Relaxed structures: SnGe2N4

Biaxial strain was applied to SnGe2N4 in the (100) plane. Positive strain is tensile. Indices refer to the conventional cell of the ordered crystal (P21/m). On the hexagonal axes of the simpler crystal in which Ge and Sn aren't told apart, (100) is of the type {10-10}. The atoms and the rest of the lattice relaxed, so that the only stress is the imposed one.

SnGe2N4 (P21/m), -0.5% biaxial strain in the (100) plane, relaxed in r2SCAN (VASP):
{"group": "P2_1/m", "cell": {"a": 8.291, "b": 3.175, "c": 8.303, "beta": 118.84}, "sites": [["Ge", "2e", 0.1611, 0.75, 0.7543], ["Ge", "2e", 0.2268, 0.75, 0.4067], ["N", "2e", 0.0268, 0.25, 0.6954], ["N", "2e", 0.2942, 0.25, 0.3377], ["N", "2e", 0.3171, 0.75, 0.656], ["N", "2e", 0.3227, 0.75, 0.0017], ["Sn", "2e", 0.4085, 0.25, 0.167]]}

SnGe2N4 (P21/m), -0.5% biaxial strain in the (100) plane, relaxed in PBEsol (VASP):
{"group": "P2_1/m", "cell": {"a": 8.282, "b": 3.172, "c": 8.292, "beta": 118.74}, "sites": [["Ge", "2e", 0.159, 0.75, 0.752], ["Ge", "2e", 0.2291, 0.75, 0.4059], ["N", "2e", 0.0248, 0.25, 0.6944], ["N", "2e", 0.296, 0.25, 0.3364], ["N", "2e", 0.3166, 0.75, 0.655], ["N", "2e", 0.3239, 0.75, 0.9992], ["Sn", "2e", 0.4103, 0.25, 0.1648]]}

SnGe2N4 (P21/m), -1% biaxial strain in the (100) plane, relaxed in r2SCAN (VASP):
{"group": "P2_1/m", "cell": {"a": 8.261, "b": 3.159, "c": 8.31, "beta": 118.58}, "sites": [["Ge", "2e", 0.2453, 0.75, 0.8394], ["Ge", "2e", 0.4051, 0.25, 0.2262], ["N", "2e", 0.0014, 0.25, 0.3249], ["N", "2e", 0.3032, 0.25, 0.9737], ["N", "2e", 0.3364, 0.75, 0.2946], ["N", "2e", 0.3452, 0.75, 0.6845], ["Sn", "2e", 0.1678, 0.75, 0.412]]}

SnGe2N4 (P21/m), -1% biaxial strain in the (100) plane, relaxed in PBEsol (VASP):
{"group": "P2_1/m", "cell": {"a": 8.251, "b": 3.156, "c": 8.301, "beta": 118.46}, "sites": [["Ge", "2e", 0.2476, 0.75, 0.8415], ["Ge", "2e", 0.404, 0.25, 0.2286], ["N", "2e", 0.0014, 0.75, 0.6736], ["N", "2e", 0.304, 0.25, 0.9758], ["N", "2e", 0.3348, 0.75, 0.2964], ["N", "2e", 0.3465, 0.75, 0.6852], ["Sn", "2e", 0.1655, 0.75, 0.4141]]}

SnGe2N4 (P21/m), -1.5% biaxial strain in the (100) plane, relaxed in r2SCAN (VASP):
{"group": "P2_1/m", "cell": {"a": 8.22, "b": 3.143, "c": 8.329, "beta": 118.32}, "sites": [["Ge", "2e", 0.2449, 0.75, 0.84], ["Ge", "2e", 0.4032, 0.25, 0.2256], ["N", "2e", 0.0008, 0.25, 0.3273], ["N", "2e", 0.3017, 0.25, 0.9743], ["N", "2e", 0.3349, 0.75, 0.2949], ["N", "2e", 0.3466, 0.75, 0.6864], ["Sn", "2e", 0.1684, 0.75, 0.4157]]}

SnGe2N4 (P21/m), -1.5% biaxial strain in the (100) plane, relaxed in PBEsol (VASP):
{"group": "P2_1/m", "cell": {"a": 8.209, "b": 3.14, "c": 8.319, "beta": 118.18}, "sites": [["Ge", "2e", 0.2471, 0.75, 0.842], ["Ge", "2e", 0.4018, 0.25, 0.2279], ["N", "2e", 0.0022, 0.75, 0.6709], ["N", "2e", 0.3022, 0.25, 0.9762], ["N", "2e", 0.3329, 0.75, 0.2967], ["N", "2e", 0.3481, 0.75, 0.6872], ["Sn", "2e", 0.166, 0.75, 0.418]]}

SnGe2N4 (P21/m), -1.5% biaxial strain in the (100) plane, other dimensions held, relaxed in r2SCAN (VASP):
{"group": "P2_1/m", "cell": {"a": 8.22, "b": 3.143, "c": 8.242, "beta": 118.73}, "sites": [["Ge", "2e", 0.248, 0.75, 0.8411], ["Ge", "2e", 0.4046, 0.25, 0.2283], ["N", "2e", 0.0011, 0.75, 0.6755], ["N", "2e", 0.3047, 0.25, 0.9752], ["N", "2e", 0.3354, 0.75, 0.2958], ["N", "2e", 0.346, 0.75, 0.6843], ["Sn", "2e", 0.1655, 0.75, 0.4118]]}

SnGe2N4 (P21/m), -1.5% biaxial strain in the (100) plane, other dimensions held, relaxed in PBEsol (VASP):
{"group": "P2_1/m", "cell": {"a": 8.209, "b": 3.14, "c": 8.234, "beta": 118.64}, "sites": [["Ge", "2e", 0.2506, 0.75, 0.8434], ["Ge", "2e", 0.4035, 0.25, 0.2309], ["N", "2e", 0.0041, 0.75, 0.6739], ["N", "2e", 0.3055, 0.25, 0.9774], ["N", "2e", 0.3336, 0.75, 0.2978], ["N", "2e", 0.3474, 0.75, 0.6851], ["Sn", "2e", 0.163, 0.75, 0.414]]}
